Al3N2As (Cm)

Al3N2As was built from Al3P2As (Cm; itself made from AlP by substitution) by replacing P by N.

The geometry is from r2SCAN (our DFT code, 500 eV cutoff) under symmetry constraints. Values from PBEsol (our DFT code) follow a separate relaxation.

Computing times, on virtual CPUs of a shared Intel Xeon server
Method | k-points | One run
r2SCAN (our DFT code) | 8×5×8 | 4.4 min on 2 CPUs
r2SCAN (VASP) | 8×5×8 | not given
PBEsol (our DFT code) | 8×5×8 | 4.1 min on 1 CPU
r2SCAN+SOC (our DFT code) | 8×5×8 | 5.6 min on 2 CPUs
HSE06 (our DFT code) | 8×5×8 | 6.1 min on 6 CPUs
One run is the wall time to compute the 12-atom cell from scratch, at fixed geometry with those k-points, plus any analysis of its bands, orbitals and charges, which differs between methods.

The hardness isn't simulated, but is estimated as 0.151 times the shear modulus, by Teter's empirical rule. In tests on known covalent crystals, that was typically within 20% of the measured hardness, and at times 50% off. It leaves out the hardening of real samples by alloying, dopants and other defects. The density of states is a broadened average over interpolated bands, and can be 20% or more from the value at the Fermi level itself.

The crystal is monoclinic (Cm). Its primitive cell in extended XYZ format, in Å:
12
Lattice="0 3.378 0 -1.9313 0 5.6254 8.788 -1.689 0.0333" pbc="T T T"
Al 0.074 0 0.374
Al 3.174 1.689 0.088
Al 5.57 0 0.153
Al 7.749 0 2.559
Al 1.99 0 2.886
Al 4.876 1.689 2.57
N 1.963 0 4.964
N 0.018 0 2.212
N 2.953 1.689 2.119
N 5.789 0 2.038
As -0.866 1.689 4.846
As 4.905 1.689 4.907

Formation energy (eV/atom): r2SCAN gives −0.835, PBEsol gives −0.717
Volume per atom (Å³): r2SCAN gives 13.93, PBEsol gives 13.86
Bulk modulus (GPa): PBEsol gives 124
Vickers hardness estimate (GPa): PBEsol gives 9.5
Density of states within 0.4 eV of E_F (states/eV per atom): r2SCAN gives 0.07, PBEsol gives 0.10
Shear modulus (GPa): PBEsol gives 63
Debye temperature from elasticity (K): PBEsol gives 571
Highest phonon at Γ (cm⁻¹): PBEsol gives 730

It has no band gap in r2SCAN. It has none in HSE06 either.

At 0 K, PBEsol finds no imaginary vibration at the zone centre.